Relaxed structures: PbZnHgTe3

In PbZnHgTe3, every Pb atom was replaced by Mg or Sn. Each began in the structure of PbZnHgTe3, and the atoms and the lattice relaxed within its symmetry.

PbZnHgTe3 (Imm2), unstable to distortion according to a learned potential, relaxed in PBEsol:
{"group": "Imm2", "cell": {"a": 4.525, "b": 4.556, "c": 20.707}, "sites": [["Hg", "2b", 0, 0.5, 0.6787], ["Pb", "2b", 0, 0.5, 0.9965], ["Te", "2a", 0, 0, 0.0977], ["Te", "2a", 0, 0, 0.3928], ["Te", "2a", 0, 0, 0.7583], ["Zn", "2b", 0, 0.5, 0.326]]}
